Relaxed structures: Mg12In3Ga

One point defect at a time was put into Mg12In3Ga: In-on-Mg antisite (site 3 of 5); In-on-Mg antisite (site 5 of 5). The perfect cell has 32 atoms. Its lattice was held, and the atoms relaxed.

Mg12In3Ga (P4/mmm), relaxed in r2SCAN:
{"group": "P4/mmm", "cell": {"a": 4.444, "c": 17.621}, "sites": [["Ga", "1d", 0.5, 0.5, 0.5], ["In", "1c", 0.5, 0.5, 0], ["In", "2h", 0.5, 0.5, 0.2536], ["Mg", "1a", 0, 0, 0], ["Mg", "1b", 0, 0, 0.5], ["Mg", "2g", 0, 0, 0.254], ["Mg", "4i", 0, 0.5, 0.1267], ["Mg", "4i", 0, 0.5, 0.3815]]}

Mg12In3Ga (P4/mmm), relaxed in PBEsol:
{"group": "P4/mmm", "cell": {"a": 4.43, "c": 17.644}, "sites": [["Ga", "1d", 0.5, 0.5, 0.5], ["In", "1c", 0.5, 0.5, 0], ["In", "2h", 0.5, 0.5, 0.2534], ["Mg", "1a", 0, 0, 0], ["Mg", "1b", 0, 0, 0.5], ["Mg", "2g", 0, 0, 0.2536], ["Mg", "4i", 0, 0.5, 0.1266], ["Mg", "4i", 0, 0.5, 0.3811]]}

A neutral In-on-Mg antisite (site 3 of 5) in Mg12In3Ga (P4/mmm), 32-atom cell, relaxed in r2SCAN:
{"group": "I4mm", "cell": {"a": 6.285, "c": 35.241}, "sites": [["Ga", "4b", 0, 0.5, 0.2496], ["In", "2a", 0, 0, 0.1268], ["In", "4b", 0, 0.5, 0.0004], ["In", "4b", 0, 0.5, 0.1269], ["In", "4b", 0, 0.5, 0.3731], ["Mg", "2a", 0, 0, 0.2503], ["Mg", "2a", 0, 0, 0.3729], ["Mg", "2a", 0, 0, 0.4997], ["Mg", "2a", 0, 0, 0.6271], ["Mg", "2a", 0, 0, 0.7503], ["Mg", "2a", 0, 0, 0.8728], ["Mg", "2a", 0, 0, 0.9998], ["Mg", "8c", 0.2493, 0.2493, 0.5633], ["Mg", "8c", 0.2497, 0.2497, 0.6909], ["Mg", "8c", 0.2498, 0.2498, 0.8094], ["Mg", "8c", 0.2499, 0.2499, 0.4365]]}

A neutral In-on-Mg antisite (site 3 of 5) in Mg12In3Ga (P4/mmm), 32-atom cell, relaxed in PBEsol:
{"group": "I4mm", "cell": {"a": 6.265, "c": 35.287}, "sites": [["Ga", "4b", 0, 0.5, 0.2495], ["In", "2a", 0, 0, 0.1266], ["In", "4b", 0, 0.5, 0.0005], ["In", "4b", 0, 0.5, 0.1267], ["In", "4b", 0, 0.5, 0.3733], ["Mg", "2a", 0, 0, 0.2503], ["Mg", "2a", 0, 0, 0.3732], ["Mg", "2a", 0, 0, 0.4997], ["Mg", "2a", 0, 0, 0.6268], ["Mg", "2a", 0, 0, 0.7503], ["Mg", "2a", 0, 0, 0.873], ["Mg", "2a", 0, 0, 0.9999], ["Mg", "8c", 0.2493, 0.2493, 0.5632], ["Mg", "8c", 0.2496, 0.2496, 0.6906], ["Mg", "8c", 0.2499, 0.2499, 0.8096], ["Mg", "8c", 0.25, 0.25, 0.4366]]}

A neutral In-on-Mg antisite (site 5 of 5) in Mg12In3Ga (P4/mmm), 32-atom cell, relaxed in r2SCAN:
32
Lattice="-4.4439 4.4439 0 -4.4439 -4.4439 0 0 4.4439 17.6205" pbc="T T T"
Mg -4.444 -2.222 2.223
Mg -6.666 0 2.223
Mg -2.222 0 2.223
Mg -4.444 2.222 2.194
In -6.603 2.222 4.435
In -2.285 2.222 4.435
Mg -4.444 -0.035 4.472
Mg -4.444 4.479 4.472
In -4.444 -2.222 6.726
Mg -6.666 0 6.722
Mg -2.222 0 6.722
Mg -4.444 2.222 6.718
Mg -4.444 -0.011 8.816
Mg -4.444 4.455 8.816
Ga -6.6 2.222 8.852
Ga -2.288 2.222 8.852
Mg -4.444 2.222 10.941
Mg -6.666 4.444 10.905
Mg -2.222 4.444 10.905
Mg -4.444 6.666 10.913
Mg -4.444 -0.01 13.155
In -6.664 2.222 13.153
In -2.224 2.222 13.153
Mg -4.444 4.454 13.155
Mg -4.444 2.222 15.378
Mg -6.666 4.444 15.386
Mg -2.222 4.444 15.386
Mg -4.444 6.666 15.391
Mg -4.444 0.009 17.609
In -2.22 2.222 17.616
Mg -4.444 4.434 17.609
In -2.224 6.666 17.616

A neutral In-on-Mg antisite (site 5 of 5) in Mg12In3Ga (P4/mmm), 32-atom cell, relaxed in PBEsol:
32
Lattice="-4.4298 4.4298 0 -4.4298 -4.4298 0 0 4.4298 17.6437" pbc="T T T"
Mg -4.43 -2.215 2.223
Mg -6.645 0 2.222
Mg -2.215 0 2.222
Mg -4.43 2.215 2.193
In -6.582 2.215 4.438
In -2.278 2.215 4.438
Mg -4.43 -0.038 4.471
Mg -4.43 4.467 4.471
In -4.43 -2.215 6.73
Mg -6.645 0 6.722
Mg -2.215 0 6.722
Mg -4.43 2.215 6.72
Mg -4.43 -0.011 8.828
Mg -4.43 4.44 8.828
Ga -6.583 2.215 8.861
Ga -2.277 2.215 8.861
Mg -6.645 4.43 10.929
Mg -2.215 4.43 10.929
Mg -4.43 6.645 10.932
Mg -4.43 2.215 10.962
Mg -4.43 -0.01 13.179
In -6.642 2.215 13.174
In -2.218 2.215 13.174
Mg -4.43 4.439 13.179
Mg -4.43 2.215 15.403
Mg -6.645 4.43 15.41
Mg -2.215 4.43 15.41
Mg -4.43 6.645 15.414
Mg -4.43 0.009 17.632
Mg -4.43 4.421 17.632
In -6.642 6.645 17.639
In -2.217 6.645 17.639
